Au5Cu3 (I4mm)

This crystal was built from Ag5Cu3 (I4mm) by replacing Ag by Au.

Structure relaxed by r2SCAN in our DFT code. Relaxed separately: the hybrid HSE06 (our DFT code), PBEsol (our DFT code) and the machine-learned potential PET-MAD-S 1.6.

Computing times, on virtual CPUs of a shared AMD EPYC server
Method | k-points | One run
r2SCAN (our DFT code) | 9×9×9 | 1.7 min on 1 CPU
PBEsol (our DFT code) | 9×9×9 | 62 s on 1 CPU
SCAN+rVV10 (VASP) | 9×9×9 | not given
r2SCAN+D3(BJ)-ATM (our DFT code) | 9×9×9 | 82 s on 2 CPUs
HSE03 (our DFT code) | 7×7×7 | 57 s on 8 CPUs
HSE06 (our DFT code) | 7×7×7 | 54 s on 8 CPUs
PET-MAD-S 1.6 | n/a | under 1 s on 1 CPU
One run is the wall time to compute the 8-atom cell from scratch, at fixed geometry with those k-points, plus any analysis of its bands, orbitals and charges, which differs between methods.

r2SCAN: This metal's shear constants change too much with the k-mesh or smearing to give. HSE06 tends to make a metal's bands too wide and its moments too large, so a GGA is often nearer to measurement. The density of states is a broadened average over interpolated bands, and can be 20% or more from the value at the Fermi level itself.

The crystal is tetragonal (I4mm). Its primitive cell in POSCAR format:
Au5Cu3
1.0
4.0084 0 0
0 0 -4.0084
2.0042 7.6517 2.0042
Cu Au
3 5
Direct
0.9971 0.0029 0.0058
0.6085 0.8915 0.7829
0.1085 0.3915 0.7829
0.2251 0.7749 0.5497
0.5009 0.4991 0.9983
0.7247 0.2753 0.5507
0.8683 0.6317 0.2634
0.3683 0.1317 0.2634

Property | r2SCAN | HSE06 | PBEsol | PET-MAD-S 1.6
Formation energy (eV/atom) | −0.022 | −0.041 | −0.021 | −0.017
Volume per atom (Å³) | 15.37 | 15.59 | 14.98 | 15.51
Bulk modulus (GPa) | 154 | 140 | 171 | 129
Density of states at E_F (states/eV per atom) | 0.26 | 0.24 | 0.28 | n/a
Shear modulus (GPa) | n/a | n/a | 31 | 33
Debye temperature from elasticity (K) | n/a | n/a | 188 | 194
Highest phonon at Γ (cm⁻¹) | n/a | 187 | 207 | 190

It has no band gap in r2SCAN. It has none in HSE03 or HSE06 either.

At 0 K, PBEsol finds no imaginary vibration at the zone centre.